Al4AsP3 (P-43m)

Al4AsP3 was derived from AlAs (F-43m) by replacing 75% of the As by P in an ordered pattern.

How was it computed?
The geometry is from PBE (VASP, 370 eV cutoff) under symmetry constraints. Single-point runs followed with the hybrid PBE0@PBE (GPAW) and all-electron PBEsol (FLEUR).

Computing times, on virtual CPUs of a shared server
Method | k-points | One run
PBE (VASP) | 5×5×5 | not given
PBEsol (FLEUR) | 5×5×5 | 4.8 min on 1 CPU
PBE0@PBE (GPAW) | 3×3×3 | not given
One run is the wall time to compute the 8-atom cell from scratch, at fixed geometry with those k-points, plus any analysis of its bands, orbitals and charges, which differs between methods.

The formation energy's elemental references include orthorhombic P. The hardness isn't simulated, but is estimated as 0.151 times the shear modulus, by Teter's empirical rule. In tests on known covalent crystals, that was typically within 20% of the measured hardness, and at times 50% off. It leaves out the hardening of real samples by alloying, dopants and other defects.

Where are the atoms?
The crystal is cubic (P-43m). Its primitive cell in extended XYZ format, in Å:
8
Lattice="5.5605 0 0 0 -5.5605 0 0 0 -5.5605" pbc="T T T"
Al 0.025 -5.536 -0.025
Al 0.025 -2.805 -2.755
Al 2.755 -5.536 -2.755
Al 2.755 -2.805 -0.025
P 1.39 -4.17 -4.17
P 1.39 -1.39 -1.39
P 4.17 -4.17 -1.39
As 4.17 -1.39 -4.17

Al has 1 As at 2.45 and 3 P at 2.39 Å.

What is known of its stability?
At 0 K, PBE finds no imaginary vibration at the zone centre. Its PBE energy of mixing from AlAs and AlP in the F-43m structure is +6 meV/atom.

What does the calculation predict?
Property | Method and value
Band gap (eV) | PBE gives 1.31, PBE0@PBE gives 2.61, PBEsol gives 1.18
Formation energy (eV/atom) | PBE gives −0.590
Volume per atom (Å³) | PBE gives 21.49
Mean static permittivity | PBE gives 10.7
Bulk modulus (GPa) | PBE gives 79
Vickers hardness estimate (GPa) | PBE gives 6.8

In PBE the gap is direct in this ordered cell; the valence edge is mainly P p and As p.